Relaxed structures: Ba2SnTiO6

One point defect at a time was put into Ba2SnTiO6: O vacancy (next to 1 Sn and 1 Ti); Ba vacancy; Ti-on-Ba antisite. The perfect cell has 30 atoms. Its lattice was held, and the atoms relaxed.

A neutral O vacancy (next to 1 Sn and 1 Ti) in Ba2SnTiO6 (Amm2), 30-atom cell, relaxed in PBEsol:
29
Lattice="-5.7924 0 0 0 -8.0357 0 -2.8962 0 8.6521" pbc="T T T"
Ba -0.003 -6.079 0
O -2.93 -6.001 0
Ti -2.843 -4.22 0
Ba -0.05 -2.092 0
Sn -2.927 -0.383 0
O -4.417 -3.953 1.425
O -1.614 -3.926 1.375
O -4.378 -7.966 1.476
O -1.451 -7.985 1.465
Sn -5.811 -8.018 2.882
Ba -2.868 -6.018 2.861
O -5.861 -5.894 2.875
Ti -5.628 -4.005 2.883
O -5.859 -2.08 2.905
Ba -2.866 -2.051 2.943
O -4.367 -8.007 4.325
O -1.471 -8.007 4.327
O -4.398 -3.998 4.252
O -1.502 -3.998 4.4
Ba -5.762 -2.051 5.709
O -2.962 -2.08 5.747
Sn -2.914 -8.018 5.77
Ba -5.764 -6.018 5.792
O -2.965 -5.894 5.777
Ti -2.732 -4.005 5.769
O -7.274 -7.966 7.176
O -4.348 -7.985 7.187
O -7.313 -3.953 7.228
O -4.51 -3.926 7.277

A neutral Ba vacancy in Ba2SnTiO6 (Amm2), 30-atom cell, spin-polarized, relaxed in PBEsol:
29
Lattice="-5.7924 0 0 0 -8.0357 0 -2.8962 0 8.6521" pbc="T T T"
Ba -5.767 -5.975 0
O -2.939 -5.954 0
Ti -2.72 -3.979 0
O -2.931 -2.11 0
Sn -2.922 -0.05 0
O -1.529 -4.068 1.435
O -4.311 -7.943 1.493
O -1.53 -7.949 1.486
O -4.379 -4.061 1.51
Ti -5.673 -3.991 2.789
Ba -2.894 -2.067 2.849
Sn -5.82 -0.036 2.84
O -5.865 -5.964 2.888
Ba -2.9 -5.98 2.919
O -5.868 -2.095 2.942
O -4.496 -4.018 4.266
O -4.376 -0.023 4.322
O -1.48 -0.023 4.33
O -1.6 -4.018 4.386
Ba -5.796 -5.98 5.733
O -2.972 -2.095 5.71
O -2.969 -5.964 5.765
Ba -5.79 -2.067 5.803
Sn -2.923 -0.036 5.812
Ti -2.777 -3.991 5.863
O -7.275 -4.061 7.142
O -7.208 -7.943 7.16
O -4.427 -7.949 7.166
O -4.425 -4.068 7.217

A neutral Ti-on-Ba antisite in Ba2SnTiO6 (Amm2), 30-atom cell, spin-polarized, relaxed in PBEsol:
30
Lattice="-5.7924 0 0 0 -8.0357 0 -2.8962 0 8.6521" pbc="T T T"
Ba -0.045 -6.181 0
O -2.799 -5.866 0
Ti -2.723 -3.995 0
Ti -5.413 -3.117 0
O -3.446 -2.114 0
Sn -2.983 -0.071 0
O -1.271 -3.751 1.284
O -4.399 -4.029 1.405
O -4.349 -7.843 1.492
O -1.565 -0.022 1.468
Ba -2.949 -5.991 2.894
O -5.907 -5.906 2.851
Ba -2.932 -2.01 2.866
Sn -5.848 -0.006 2.856
Ti -5.81 -3.986 2.962
O -5.763 -2.062 2.965
O -4.388 -7.973 4.322
O -1.492 -7.973 4.33
O -4.387 -4.008 4.346
O -1.491 -4.008 4.306
Ti -2.914 -3.986 5.69
O -2.867 -2.062 5.687
Ba -5.846 -5.991 5.758
O -3.01 -5.906 5.801
Ba -5.828 -2.01 5.786
Sn -2.952 -0.006 5.796
O -7.245 -7.843 7.16
O -7.296 -4.029 7.247
O -4.462 -0.022 7.184
O -4.167 -3.751 7.369
